Relaxed structures: TaIrNiZn

In TaIrNiZn, every Ta atom was replaced by Ti, Nb or Mo. Each began in the structure of TaIrNiZn, and the atoms and the lattice relaxed within its symmetry.

TaIrNiZn (I-4m2), relaxed in LDA (VASP):
{"group": "I-4m2", "cell": {"a": 3.848, "c": 7.27}, "sites": [["Ir", "2c", 0, 0.5, 0.25], ["Ni", "2d", 0, 0.5, 0.75], ["Ta", "2a", 0, 0, 0], ["Zn", "2b", 0, 0, 0.5]]}

TiIrNiZn (I-4m2), relaxed in PBEsol (our DFT code):
{"group": "I-4m2", "cell": {"a": 3.902, "c": 6.883}, "sites": [["Ir", "2c", 0, 0.5, 0.25], ["Ni", "2d", 0, 0.5, 0.75], ["Ti", "2a", 0, 0, 0], ["Zn", "2b", 0, 0, 0.5]]}

TiIrNiZn (I-4m2), relaxed in LDA (VASP):
{"group": "I-4m2", "cell": {"a": 3.869, "c": 6.848}, "sites": [["Ir", "2c", 0, 0.5, 0.25], ["Ni", "2d", 0, 0.5, 0.75], ["Ti", "2a", 0, 0, 0], ["Zn", "2b", 0, 0, 0.5]]}

TiIrNiZn (I-4m2), relaxed in HSE06 (our DFT code):
{"group": "I-4m2", "cell": {"a": 3.952, "c": 6.809}, "sites": [["Ir", "2c", 0, 0.5, 0.25], ["Ni", "2d", 0, 0.5, 0.75], ["Ti", "2a", 0, 0, 0], ["Zn", "2b", 0, 0, 0.5]]}

NbIrNiZn (I-4m2), relaxed in LDA (VASP):
{"group": "I-4m2", "cell": {"a": 3.836, "c": 7.308}, "sites": [["Ir", "2c", 0, 0.5, 0.25], ["Nb", "2a", 0, 0, 0], ["Ni", "2d", 0, 0.5, 0.75], ["Zn", "2b", 0, 0, 0.5]]}

NbIrNiZn (I-4m2), relaxed in HSE06 (our DFT code):
{"group": "I-4m2", "cell": {"a": 3.915, "c": 7.238}, "sites": [["Ir", "2c", 0, 0.5, 0.25], ["Nb", "2a", 0, 0, 0], ["Ni", "2d", 0, 0.5, 0.75], ["Zn", "2b", 0, 0, 0.5]]}

MoIrNiZn (I-4m2), relaxed in PBEsol (our DFT code):
{"group": "I-4m2", "cell": {"a": 3.782, "c": 7.361}, "sites": [["Ir", "2c", 0, 0.5, 0.25], ["Mo", "2a", 0, 0, 0], ["Ni", "2d", 0, 0.5, 0.75], ["Zn", "2b", 0, 0, 0.5]]}

MoIrNiZn (I-4m2), relaxed in LDA (VASP):
{"group": "I-4m2", "cell": {"a": 3.759, "c": 7.327}, "sites": [["Ir", "2c", 0, 0.5, 0.25], ["Mo", "2a", 0, 0, 0], ["Ni", "2d", 0, 0.5, 0.75], ["Zn", "2b", 0, 0, 0.5]]}

MoIrNiZn (I-4m2), relaxed in HSE06 (our DFT code):
{"group": "I-4m2", "cell": {"a": 3.802, "c": 7.338}, "sites": [["Ir", "2c", 0, 0.5, 0.25], ["Mo", "2a", 0, 0, 0], ["Ni", "2d", 0, 0.5, 0.75], ["Zn", "2b", 0, 0, 0.5]]}

MoIrNiZn (I-4m2), held on the lattice of TaIrNiZn, spin-polarized, relaxed in r2SCAN (our DFT code):
{"group": "I-4m2", "cell": {"a": 3.902, "c": 7.285}, "sites": [["Ir", "2c", 0, 0.5, 0.25], ["Mo", "2a", 0, 0, 0], ["Ni", "2d", 0, 0.5, 0.75], ["Zn", "2b", 0, 0, 0.5]]}

MoIrNiZn (I-4m2), held on the lattice of TaIrNiZn, spin-polarized, relaxed in PBEsol (our DFT code):
{"group": "I-4m2", "cell": {"a": 3.875, "c": 7.296}, "sites": [["Ir", "2c", 0, 0.5, 0.25], ["Mo", "2a", 0, 0, 0], ["Ni", "2d", 0, 0.5, 0.75], ["Zn", "2b", 0, 0, 0.5]]}

MoIrNiZn (I-4m2), held on the lattice of TaIrNiZn, spin-polarized, relaxed in LDA (VASP):
{"group": "I-4m2", "cell": {"a": 3.848, "c": 7.27}, "sites": [["Ir", "2c", 0, 0.5, 0.25], ["Mo", "2a", 0, 0, 0], ["Ni", "2d", 0, 0.5, 0.75], ["Zn", "2b", 0, 0, 0.5]]}

MoIrNiZn (I-4m2), held on the lattice of TaIrNiZn, spin-polarized, relaxed in HSE06 (our DFT code):
{"group": "I-4m2", "cell": {"a": 3.922, "c": 7.219}, "sites": [["Ir", "2c", 0, 0.5, 0.25], ["Mo", "2a", 0, 0, 0], ["Ni", "2d", 0, 0.5, 0.75], ["Zn", "2b", 0, 0, 0.5]]}
